Relaxed structures: RuAl2

In RuAl2, a fraction x of the Ru atoms was replaced by Rh. Every composition used one cell of 12 atoms with 4 of these sites, and the atoms and the lattice relaxed.

RuAl2 (started in I4/mmm), relaxed in BEEF-vdW (VASP):
{"group": "Fmmm", "cell": {"a": 4.457, "b": 4.458, "c": 8.478}, "sites": [["Al", "8i", 0, 0, 0.3401], ["Ru", "4a", 0, 0, 0]]}

Ru3RhAl8 (Immm), relaxed in PBEsol (VASP) (doubtful: it relaxed to a cell whose proportions differ from the given one's by over 8%):
{"group": "Immm", "cell": {"a": 4.433, "b": 8.393, "c": 8.863}, "sites": [["Al", "4g", 0, 0.3417, 0], ["Al", "4h", 0, 0.3406, 0.5], ["Al", "8l", 0, 0.1603, 0.2516], ["Rh", "2a", 0, 0, 0], ["Ru", "2c", 0, 0, 0.5], ["Ru", "4j", 0, 0.5, 0.2479]]}

Ru3RhAl8 (Immm), relaxed in BEEF-vdW (VASP):
{"group": "Immm", "cell": {"a": 4.478, "b": 8.45, "c": 8.952}, "sites": [["Al", "4g", 0, 0.341, 0], ["Al", "4h", 0, 0.3398, 0.5], ["Al", "8l", 0, 0.1612, 0.2517], ["Rh", "2a", 0, 0, 0], ["Ru", "2c", 0, 0, 0.5], ["Ru", "4j", 0, 0.5, 0.2478]]}

RuRhAl4 (Cmmm), relaxed in BEEF-vdW (VASP):
{"group": "Cmmm", "cell": {"a": 4.5, "b": 8.423, "c": 4.496}, "sites": [["Al", "4i", 0, 0.341, 0], ["Al", "4j", 0, 0.162, 0.5], ["Rh", "2a", 0, 0, 0], ["Ru", "2c", 0, 0.5, 0.5]]}

RuRh3Al8 (Immm), unstable to distortion according to a learned potential, relaxed in PBEsol (VASP) (doubtful: it relaxed to a cell whose proportions differ from the given one's by over 8%):
{"group": "Immm", "cell": {"a": 4.475, "b": 8.307, "c": 8.96}, "sites": [["Al", "4g", 0, 0.1605, 0], ["Al", "4h", 0, 0.1603, 0.5], ["Al", "8l", 0, 0.3412, 0.2511], ["Rh", "2d", 0, 0.5, 0], ["Rh", "4i", 0, 0, 0.245], ["Ru", "2b", 0, 0.5, 0.5]]}

RuRh3Al8 (Immm), unstable to distortion according to a learned potential, relaxed in BEEF-vdW (VASP):
{"group": "Immm", "cell": {"a": 4.52, "b": 8.375, "c": 9.052}, "sites": [["Al", "4g", 0, 0.1613, 0], ["Al", "4h", 0, 0.1611, 0.5], ["Al", "8l", 0, 0.3404, 0.2512], ["Rh", "2d", 0, 0.5, 0], ["Rh", "4i", 0, 0, 0.2451], ["Ru", "2b", 0, 0.5, 0.5]]}

RhAl2 (I4/mmm), relaxed in BEEF-vdW (VASP):
{"group": "I4/mmm", "cell": {"a": 3.21, "c": 8.349}, "sites": [["Al", "4e", 0, 0, 0.3396], ["Rh", "2a", 0, 0, 0]]}
